Computed properties of SrCo4P3 (P4/mmm)

This crystal was built from SrRh4P3 (P4/mmm) by replacing Rh by Co.

How was it computed?
The geometry is from r2SCAN (VASP, 500 eV cutoff) under symmetry constraints. Single-point runs followed with the hybrid HSE06 (VASP). Values from PBEsol (GPAW) and the machine-learned potential PET-OMat-S follow a separate relaxation.

Computing times, on virtual CPUs of a shared Intel Xeon server
Method | k-points | One run
r2SCAN (VASP) | 9×9×4 | not given
r2SCAN (GPAW) | 9×9×4 | 3.1 min on 6 CPUs
PBEsol (GPAW) | 9×9×4 | 2.5 min on 2 CPUs
rSCAN (VASP) | 9×9×4 | not given
MS-PBEl (VASP) | 9×9×4 | not given
HSE06 (VASP) | 8×8×4 | not given
HSEsol (VASP) | 8×8×4 | not given
PET-OMat-S | n/a | under 1 s on 1 CPU
PBEsol+DMFT (w2dynamics) | 10×10×4 | not given
One run is the wall time to compute the 8-atom cell from scratch, at fixed geometry with those k-points, plus any analysis of its bands, orbitals and charges, which differs between methods. HSE06 (VASP) takes its exact exchange from every second k-point along each axis. HSEsol (VASP) takes its exact exchange from every second k-point along each axis. DMFT's k-points and times are for primitive cells, which can have fewer atoms, and one run covers its bands and all the iterations of its loop.

The properties listed below are for a state with no moment on Co. The formation energy's elemental references include orthorhombic P. HSE06 tends to make a metal's bands too wide and its moments too large, so a GGA is often nearer to measurement. The density of states is a broadened average over interpolated bands, and can be 20% or more from the value at the Fermi level itself.

Where are the atoms?
{"space_group": "P4/mmm (No. 123)", "abc_angstrom": [3.652, 3.652, 8.536], "angles": [90, 90, 90], "sites": [["P", "1b", 0, 0, 0.5], ["P", "2h", 0.5, 0.5, 0.2111], ["Sr", "1a", 0, 0, 0], ["Co", "4i", 0, 0.5, 0.3483]]}

What does the calculation predict?
Method | Formation energy (eV/atom) | Volume per atom (Å³) | Bulk modulus (GPa) | Density of states at E_F (states/eV per atom)
r2SCAN | −0.715 | 14.23 | n/a | 0.41
HSE06 | n/a | n/a | n/a | 0.25
PBEsol | −0.800 | 14.03 | n/a | 0.45
PET-OMat-S | −0.750 | 14.50 | 108 | n/a

It has no band gap in r2SCAN, and the states at the Fermi level are mainly Co d. It has none in HSE06 or HSEsol either. Dynamical mean-field theory (PBEsol+DMFT in w2dynamics; U = 7.3 eV and J = 0.88 eV on Co d; a static U of 2 eV on P p) describes the paramagnet at 600 K. Such results depend on U and J, and some true Mott insulators stay metals. The paramagnet is a Fermi liquid. It has a mass enhancement of 1.3 and no large unscreened d moment.

What is known of its stability?
At 0 K, PET-OMat-S finds no imaginary vibration in a supercell of 32 atoms.